Relaxed structures: AuBiAsBr

A uniaxial stress strained AuBiAsBr along [1-100]. Positive strain is tensile. Indices refer to the conventional cell of the ordered crystal (R3m). The atoms and the rest of the lattice relaxed, so that the only stress is the imposed one.

AuBiAsBr (R3m), -1.6% uniaxial strain along [1-100], relaxed in PBE+D3(BJ) (VASP):
{"group": "Cm", "cell": {"a": 7.385, "b": 4.379, "c": 7.089, "beta": 109.83}, "sites": [["As", "2a", 0.0452, 0, 0.1297], ["Au", "2a", 0.1794, 0.5, 0.0429], ["Bi", "2a", 0.2677, 0, 0.8113], ["Br", "2a", 0.0077, 0.5, 0.5161]]}

AuBiAsBr (R3m), -0.8% uniaxial strain along [1-100], relaxed in PBE+D3(BJ) (VASP):
{"group": "Cm", "cell": {"a": 7.445, "b": 4.354, "c": 7.097, "beta": 110.22}, "sites": [["As", "2a", 0.0439, 0, 0.1294], ["Au", "2a", 0.1802, 0.5, 0.043], ["Bi", "2a", 0.2693, 0, 0.8115], ["Br", "2a", 0.0066, 0.5, 0.5161]]}

AuBiAsBr (R3m), +0.8% uniaxial strain along [1-100], relaxed in PBE+D3(BJ) (VASP):
{"group": "Cm", "cell": {"a": 7.565, "b": 4.313, "c": 7.104, "beta": 110.99}, "sites": [["As", "2a", 0.458, 0.5, 0.8712], ["Au", "2a", 0.3183, 0, 0.9569], ["Bi", "2a", 0.228, 0.5, 0.1882], ["Br", "2a", 0.4957, 0, 0.4837]]}

AuBiAsBr (R3m), +1.6% uniaxial strain along [1-100], relaxed in PBE+D3(BJ) (VASP):
{"group": "Cm", "cell": {"a": 7.625, "b": 4.289, "c": 7.112, "beta": 111.35}, "sites": [["As", "2a", 0.4595, 0.5, 0.8713], ["Au", "2a", 0.3178, 0, 0.957], ["Bi", "2a", 0.2262, 0.5, 0.1881], ["Br", "2a", 0.4965, 0, 0.4836]]}

AuBiAsBr (R3m), +1.6% uniaxial strain along [1-100], other dimensions held, relaxed in PBE+D3(BJ) (VASP):
{"group": "Cm", "cell": {"a": 7.625, "b": 4.333, "c": 7.115, "beta": 110.93}, "sites": [["As", "2a", 0.46, 0.5, 0.874], ["Au", "2a", 0.3189, 0, 0.9576], ["Bi", "2a", 0.2268, 0.5, 0.1872], ["Br", "2a", 0.4943, 0, 0.4811]]}
